Relaxed structures: MgCuO2

The Mg and Cu atoms of MgCuO2 were arranged in different patterns on the sites that they share. All patterns used one cell of 16 atoms with 8 of these sites, and the atoms and the lattice relaxed.

MgCuO2 (P3m1), P3m1 order with 25% unlike pairs, spin-polarized, relaxed in PBEsol (VASP):
{"group": "P3m1", "cell": {"a": 3.234, "c": 10.178}, "sites": [["Cu", "1a", 0, 0, 0.7519], ["Cu", "1b", "1/3", "2/3", 0.0011], ["Mg", "1a", 0, 0, 0.2518], ["Mg", "1b", "1/3", "2/3", 0.5056], ["O", "1a", 0, 0, 0.0544], ["O", "1a", 0, 0, 0.5573], ["O", "1b", "1/3", "2/3", 0.3099], ["O", "1b", "1/3", "2/3", 0.8073]]}

MgCuO2 (P-6m2), P3m1 order with 50% unlike pairs, relaxed in PBEsol (VASP):
{"group": "P-6m2", "cell": {"a": 3.475, "c": 4.125}, "sites": [["Cu", "1e", "2/3", "1/3", 0], ["Mg", "1b", 0, 0, 0.5], ["O", "1a", 0, 0, 0], ["O", "1f", "2/3", "1/3", 0.5]]}

MgCuO2 (P3m1), P3m1 order with 38% unlike pairs, spin-polarized, unstable to distortion according to a learned potential, relaxed in PBEsol (VASP):
{"group": "P3m1", "cell": {"a": 3.506, "c": 16.333}, "sites": [["Cu", "1a", 0, 0, 0.1074], ["Cu", "1c", "2/3", "1/3", 0.4859], ["Cu", "1c", "2/3", "1/3", 0.7355], ["Cu", "1c", "2/3", "1/3", 0.9851], ["Mg", "1a", 0, 0, 0.363], ["Mg", "1a", 0, 0, 0.6109], ["Mg", "1a", 0, 0, 0.8598], ["Mg", "1c", "2/3", "1/3", 0.2311], ["O", "1a", 0, 0, 0.2326], ["O", "1a", 0, 0, 0.4869], ["O", "1a", 0, 0, 0.7357], ["O", "1a", 0, 0, 0.9852], ["O", "1c", "2/3", "1/3", 0.1067], ["O", "1c", "2/3", "1/3", 0.3589], ["O", "1c", "2/3", "1/3", 0.6112], ["O", "1c", "2/3", "1/3", 0.861]]}
